Relaxed structures: V8Ir

Films of V8Ir with (110) faces were cut to different thicknesses. Each has the bulk's composition, and bare surfaces. The in-plane lattice was held at the bulk's, and all atoms relaxed.

The (110) surface of V8Ir (I4/mmm), 6.3 Å film, relaxed in r2SCAN:
9
Lattice="6.5022 0.0027 0 -0.6805 2.8932 0 0 0 17.2516" pbc="T T F"
V 0 0 6.496
V 4.105 0.966 6.599
V 1.716 1.93 6.599
V 2.063 0.485 8.626
Ir -0.34 1.447 8.626
V 3.758 2.411 8.626
V 4.105 0.966 10.653
V 1.716 1.93 10.653
V 0 0 10.755

The (110) surface of V8Ir (I4/mmm), 6.3 Å film, relaxed in PBEsol:
9
Lattice="6.454 0 0 -0.6766 2.8768 0 0 0 17.2516" pbc="T T F"
V 0 0 6.508
V 4.079 0.959 6.613
V 1.698 1.917 6.613
V 2.05 0.482 8.626
Ir -0.338 1.438 8.626
V 3.728 2.395 8.626
V 4.079 0.959 10.638
V 1.698 1.917 10.638
V 0 0 10.743

The (110) surface of V8Ir (I4/mmm), 12.6 Å film, relaxed in r2SCAN:
18
Lattice="6.5022 0.0027 0 -0.6805 2.8932 0 0 0 23.5342" pbc="T T F"
V 0 0 6.5
V 4.095 0.963 6.586
V 1.727 1.933 6.586
V 2.073 0.488 8.614
Ir -0.34 1.447 8.591
V 3.749 2.408 8.614
V 4.117 0.968 10.728
V 1.705 1.928 10.728
V 0 0 10.764
V 2.045 0.481 12.807
V -0.34 1.447 12.77
V 3.777 2.415 12.807
Ir 0 0 14.944
V 4.089 0.962 14.92
V 1.733 1.934 14.92
V 2.067 0.486 16.948
V 3.755 2.41 16.948
V -0.34 1.447 17.034

The (110) surface of V8Ir (I4/mmm), 12.6 Å film, relaxed in PBEsol:
18
Lattice="6.454 0 0 -0.6766 2.8768 0 0 0 23.5342" pbc="T T F"
V 0 0 6.526
V 4.069 0.957 6.619
V 1.709 1.92 6.619
V 2.06 0.485 8.636
Ir -0.338 1.438 8.609
V 3.717 2.392 8.636
V 4.088 0.962 10.728
V 1.689 1.915 10.728
V 0 0 10.769
V 2.027 0.477 12.806
V -0.338 1.438 12.765
V 3.75 2.4 12.806
Ir 0 0 14.925
V 4.055 0.954 14.899
V 1.722 1.923 14.899
V 2.047 0.481 16.915
V 3.73 2.395 16.915
V -0.338 1.438 17.008

The (110) surface of V8Ir (I4/mmm), 18.8 Å film, relaxed in r2SCAN:
27
Lattice="6.5022 0.0027 0 -0.6805 2.8932 0 0 0 29.8168" pbc="T T F"
V 0 0 6.476
V 4.094 0.963 6.56
V 1.727 1.933 6.56
V 2.073 0.487 8.588
Ir -0.34 1.447 8.57
V 3.749 2.408 8.588
V 0 0 10.74
V 4.114 0.968 10.701
V 1.707 1.928 10.701
V 2.059 0.484 12.789
V -0.34 1.447 12.772
V 3.763 2.412 12.789
Ir 0 0 14.908
V 4.079 0.959 14.908
V 1.743 1.937 14.908
V 2.059 0.484 17.028
V -0.34 1.447 17.045
V 3.763 2.412 17.028
V 0 0 19.077
V 4.114 0.968 19.116
V 1.707 1.928 19.116
V 2.073 0.487 21.229
Ir -0.34 1.447 21.247
V 3.749 2.408 21.229
V 0 0 23.341
V 4.094 0.963 23.257
V 1.727 1.933 23.257

The (110) surface of V8Ir (I4/mmm), 18.8 Å film, relaxed in PBEsol:
27
Lattice="6.454 0 0 -0.6766 2.8768 0 0 0 29.8168" pbc="T T F"
V 0 0 6.526
V 4.067 0.956 6.617
V 1.711 1.92 6.617
V 2.06 0.484 8.634
Ir -0.338 1.438 8.612
V 3.718 2.392 8.634
V 4.085 0.961 10.725
V 1.692 1.916 10.725
V 0 0 10.768
V 2.041 0.48 12.809
V -0.338 1.438 12.785
V 3.736 2.397 12.809
Ir 0 0 14.908
V 4.046 0.952 14.908
V 1.732 1.925 14.908
V 2.041 0.48 17.008
V -0.338 1.438 17.032
V 3.736 2.397 17.008
V 0 0 19.048
V 4.085 0.961 19.092
V 1.692 1.916 19.092
V 2.06 0.484 21.183
Ir -0.338 1.438 21.205
V 3.718 2.392 21.183
V 4.067 0.956 23.2
V 1.711 1.92 23.2
V 0 0 23.291
